Relaxed structures: Mg14GaSn

One point defect at a time was put into Mg14GaSn: Mg vacancy (site 1 of 5); Mg vacancy (site 5 of 5); Ga interstitial. The perfect cell has 32 atoms. Its lattice was held, and the atoms relaxed.

Mg14GaSn (P4/mmm), relaxed in r2SCAN:
{"group": "P4/mmm", "cell": {"a": 6.277, "c": 8.928}, "sites": [["Ga", "1b", 0, 0, 0.5], ["Mg", "1a", 0, 0, 0], ["Mg", "1c", 0.5, 0.5, 0], ["Mg", "2e", 0, 0.5, 0.5], ["Mg", "2f", 0, 0.5, 0], ["Mg", "8r", 0.2466, 0.2466, 0.2575], ["Sn", "1d", 0.5, 0.5, 0.5]]}

Mg14GaSn (P4/mmm), relaxed in PBEsol:
{"group": "P4/mmm", "cell": {"a": 6.271, "c": 8.919}, "sites": [["Ga", "1b", 0, 0, 0.5], ["Mg", "1a", 0, 0, 0], ["Mg", "1c", 0.5, 0.5, 0], ["Mg", "2e", 0, 0.5, 0.5], ["Mg", "2f", 0, 0.5, 0], ["Mg", "8r", 0.2467, 0.2467, 0.2571], ["Sn", "1d", 0.5, 0.5, 0.5]]}

Mg14GaSn (P4/mmm), relaxed in r2SCAN+rVV10:
{"group": "P4/mmm", "cell": {"a": 6.267, "c": 8.897}, "sites": [["Ga", "1b", 0, 0, 0.5], ["Mg", "1a", 0, 0, 0], ["Mg", "1c", 0.5, 0.5, 0], ["Mg", "2e", 0, 0.5, 0.5], ["Mg", "2f", 0, 0.5, 0], ["Mg", "8r", 0.2466, 0.2466, 0.2577], ["Sn", "1d", 0.5, 0.5, 0.5]]}

A neutral Mg vacancy (site 1 of 5) in Mg14GaSn (P4/mmm), 32-atom cell, relaxed in r2SCAN:
{"group": "I4/mmm", "cell": {"a": 8.876, "c": 17.855}, "sites": [["Ga", "4e", 0, 0, 0.2487], ["Mg", "2b", 0, 0, 0.5], ["Mg", "4c", 0, 0.5, 0], ["Mg", "8f", 0.25, 0.25, 0.25], ["Mg", "8h", 0.2463, 0.2463, 0], ["Mg", "16n", 0, 0.2468, 0.3722], ["Mg", "16n", 0, 0.2468, 0.1282], ["Sn", "4d", 0, 0.5, 0.25]]}

A neutral Mg vacancy (site 1 of 5) in Mg14GaSn (P4/mmm), 32-atom cell, relaxed in PBEsol:
{"group": "I4/mmm", "cell": {"a": 8.869, "c": 17.838}, "sites": [["Ga", "4e", 0, 0, 0.249], ["Mg", "2b", 0, 0, 0.5], ["Mg", "4c", 0, 0.5, 0], ["Mg", "8f", 0.25, 0.25, 0.25], ["Mg", "8h", 0.2456, 0.2456, 0], ["Mg", "16n", 0, 0.2462, 0.1277], ["Mg", "16n", 0, 0.2471, 0.3725], ["Sn", "4d", 0, 0.5, 0.25]]}

A neutral Mg vacancy (site 1 of 5) in Mg14GaSn (P4/mmm), 32-atom cell, relaxed in r2SCAN+rVV10:
{"group": "I4/mmm", "cell": {"a": 8.862, "c": 17.794}, "sites": [["Ga", "4e", 0, 0, 0.2488], ["Mg", "2b", 0, 0, 0.5], ["Mg", "4c", 0, 0.5, 0], ["Mg", "8f", 0.25, 0.25, 0.25], ["Mg", "8h", 0.246, 0.246, 0], ["Mg", "16n", 0, 0.2467, 0.128], ["Mg", "16n", 0, 0.2469, 0.3722], ["Sn", "4d", 0, 0.5, 0.25]]}

A neutral Mg vacancy (site 5 of 5) in Mg14GaSn (P4/mmm), 32-atom cell, relaxed in r2SCAN:
31
Lattice="-6.2766 6.2766 0 -6.2766 -6.2766 0 6.2766 0 8.9275" pbc="T T T"
Mg -6.269 -3.149 0.015
Mg -9.425 0.008 0.015
Mg -6.282 -0.005 0.025
Mg -3.13 -0.003 0.005
Mg -6.28 3.147 0.005
Mg -3.131 3.146 0.027
Mg -4.718 -1.579 2.305
Mg -1.56 -1.56 2.283
Mg -1.463 1.509 2.297
Mg -7.855 1.559 2.305
Mg -4.715 1.561 2.303
Mg -4.767 4.813 2.297
Mg -7.826 -1.549 2.357
Sn -3.132 -3.132 4.449
Mg 3.004 0.094 4.407
Mg 0.094 3.004 4.407
Mg 0.006 -3.123 4.466
Ga -6.265 0.012 4.471
Mg -3.123 0.006 4.466
Ga -0.04 -0.04 4.515
Sn -3.13 3.146 4.472
Mg -1.543 4.734 6.547
Mg -1.56 -4.732 6.613
Mg -4.732 -1.56 6.613
Mg -1.56 -1.56 6.641
Mg 1.545 -1.535 6.632
Mg -1.535 1.545 6.632
Mg -4.725 1.551 6.636
Mg 1.552 1.552 6.684
Mg -6.285 -0.009 8.897
Mg -3.126 3.151 8.908

A neutral Mg vacancy (site 5 of 5) in Mg14GaSn (P4/mmm), 32-atom cell, relaxed in PBEsol:
31
Lattice="-6.2712 6.2712 0 -6.2712 -6.2712 0 6.2712 0 8.919" pbc="T T T"
Mg -6.261 -3.148 0.018
Mg -9.419 0.01 0.018
Mg -6.277 -0.006 0.025
Mg -3.126 -0.004 0.007
Mg -6.275 3.146 0.007
Mg -3.128 3.143 0.03
Mg -4.712 -1.586 2.294
Mg -1.558 -1.558 2.276
Mg -7.818 -1.547 2.349
Mg -1.452 1.508 2.29
Mg -7.857 1.559 2.294
Mg -4.713 1.558 2.294
Mg -4.764 4.819 2.29
Mg -3.268 -6.178 4.402
Mg -6.178 -3.268 4.402
Sn -3.13 -3.13 4.444
Mg 0.006 -3.123 4.457
Ga -6.264 0.008 4.464
Mg -3.123 0.006 4.457
Ga -0.038 -0.038 4.509
Sn -3.127 3.145 4.461
Mg -1.542 4.729 6.548
Mg -1.558 -4.727 6.612
Mg -4.727 -1.558 6.612
Mg -1.558 -1.558 6.641
Mg 1.546 -1.537 6.631
Mg -1.537 1.546 6.631
Mg -4.721 1.55 6.63
Mg 1.551 1.551 6.683
Mg -6.275 -0.004 8.892
Mg -3.128 3.143 8.906

A neutral Mg vacancy (site 5 of 5) in Mg14GaSn (P4/mmm), 32-atom cell, relaxed in r2SCAN+rVV10:
31
Lattice="-6.2666 6.2666 0 -6.2666 -6.2666 0 6.2666 0 8.8971" pbc="T T T"
Mg -6.257 -3.146 0.019
Mg -9.412 0.01 0.019
Mg -6.272 -0.005 0.023
Mg -3.124 -0.004 0.004
Mg -6.27 3.143 0.004
Mg -3.126 3.141 0.027
Mg -4.709 -1.574 2.297
Mg -1.557 -1.557 2.276
Mg -1.462 1.505 2.29
Mg -7.841 1.558 2.297
Mg -4.708 1.559 2.296
Mg -4.761 4.804 2.29
Mg -7.813 -1.546 2.351
Mg -3.27 -6.17 4.388
Mg -6.17 -3.27 4.388
Sn -3.126 -3.126 4.433
Mg 0.006 -3.118 4.451
Ga -6.254 0.012 4.456
Mg -3.118 0.006 4.451
Ga -0.04 -0.04 4.498
Sn -3.126 3.14 4.456
Mg -1.54 4.726 6.521
Mg -1.557 -4.724 6.589
Mg -4.724 -1.557 6.589
Mg -1.558 -1.558 6.62
Mg 1.543 -1.533 6.609
Mg -4.718 1.549 6.615
Mg -1.533 1.543 6.609
Mg 1.55 1.55 6.66
Mg -6.275 -0.009 8.869
Mg -3.121 3.145 8.88

A neutral Ga interstitial in Mg14GaSn (P4/mmm), 32-atom cell, relaxed in r2SCAN:
{"group": "Immm", "cell": {"a": 8.876, "b": 8.876, "c": 17.855}, "sites": [["Ga", "2c", 0, 0, 0.5], ["Ga", "4g", 0, 0.1381, 0], ["Mg", "4i", 0, 0, 0.2444], ["Mg", "4j", 0, 0.5, 0.2589], ["Mg", "8k", 0.25, 0.25, 0.25], ["Mg", "8l", 0, 0.2523, 0.3744], ["Mg", "8l", 0, 0.2764, 0.1329], ["Mg", "8m", 0.2221, 0, 0.1094], ["Mg", "8m", 0.2331, 0, 0.3703], ["Mg", "8n", 0.229, 0.2233, 0.5], ["Sn", "2b", 0, 0.5, 0.5], ["Sn", "2d", 0, 0.5, 0]]}

A neutral Ga interstitial in Mg14GaSn (P4/mmm), 32-atom cell, relaxed in PBEsol:
{"group": "Immm", "cell": {"a": 8.869, "b": 8.869, "c": 17.838}, "sites": [["Ga", "2c", 0, 0, 0.5], ["Ga", "4g", 0, 0.1387, 0], ["Mg", "4i", 0, 0, 0.2446], ["Mg", "4j", 0, 0.5, 0.259], ["Mg", "8k", 0.25, 0.25, 0.25], ["Mg", "8l", 0, 0.2523, 0.3743], ["Mg", "8l", 0, 0.2757, 0.1334], ["Mg", "8m", 0.2229, 0, 0.1099], ["Mg", "8m", 0.234, 0, 0.3705], ["Mg", "8n", 0.228, 0.2244, 0.5], ["Sn", "2b", 0, 0.5, 0.5], ["Sn", "2d", 0, 0.5, 0]]}

A neutral Ga interstitial in Mg14GaSn (P4/mmm), 32-atom cell, relaxed in r2SCAN+rVV10:
{"group": "Immm", "cell": {"a": 8.862, "b": 8.862, "c": 17.794}, "sites": [["Ga", "2c", 0, 0, 0.5], ["Ga", "4g", 0, 0.1381, 0], ["Mg", "4i", 0, 0, 0.2444], ["Mg", "4j", 0, 0.5, 0.2593], ["Mg", "8k", 0.25, 0.25, 0.25], ["Mg", "8l", 0, 0.2519, 0.3744], ["Mg", "8l", 0, 0.2765, 0.133], ["Mg", "8m", 0.2221, 0, 0.1093], ["Mg", "8m", 0.2335, 0, 0.3704], ["Mg", "8n", 0.2291, 0.2234, 0.5], ["Sn", "2b", 0, 0.5, 0.5], ["Sn", "2d", 0, 0.5, 0]]}
